Relaxed structures: TaNbP2

In TaNbP2, one Ta atom in 9 was replaced by V or Hf. All runs used one cell of 36 atoms, in which the atoms and the lattice relaxed.

V substituting for Ta in TaNbP2 (P-6m2), 1 in 9, relaxed in PBE (VASP):
{"group": "R3m", "cell": {"a": 9.94, "c": 19.996}, "sites": [["Nb", "3a", 0, 0, 0.1669], ["Nb", "3a", 0, 0, 0.5], ["Nb", "3a", 0, 0, 0.8332], ["Nb", "18c", 0.0012, 0.3336, 0.8333], ["P", "9b", 0.1086, 0.2173, 0.918], ["P", "9b", 0.1086, 0.2173, 0.082], ["P", "9b", 0.1105, 0.5553, 0.2498], ["P", "9b", 0.1106, 0.5553, 0.0836], ["P", "9b", 0.1111, 0.5555, 0.4165], ["P", "9b", 0.1111, 0.5556, 0.9167], ["Ta", "3a", 0, 0, 0.3336], ["Ta", "3a", 0, 0, 0.6664], ["Ta", "18c", 0.0003, 0.3328, 0], ["V", "3a", 0, 0, 0]]}

Hf substituting for Ta in TaNbP2 (P-6m2), 1 in 9, relaxed in PBE (VASP):
{"group": "R3m", "cell": {"a": 9.997, "c": 20.073}, "sites": [["Hf", "3a", 0, 0, 0.9999], ["Nb", "3a", 0, 0, 0.1662], ["Nb", "3a", 0, 0, 0.5003], ["Nb", "3a", 0, 0, 0.8335], ["Nb", "18c", 0.0009, 0.334, 0.1667], ["P", "9b", 0.108, 0.554, 0.5818], ["P", "9b", 0.1082, 0.5541, 0.7514], ["P", "9b", 0.1105, 0.5553, 0.4167], ["P", "9b", 0.1107, 0.2215, 0.4168], ["P", "9b", 0.111, 0.2219, 0.2497], ["P", "9b", 0.111, 0.5555, 0.2502], ["Ta", "3a", 0, 0, 0.3332], ["Ta", "3a", 0, 0, 0.6668], ["Ta", "18c", 0.0003, 0.3346, 0]]}
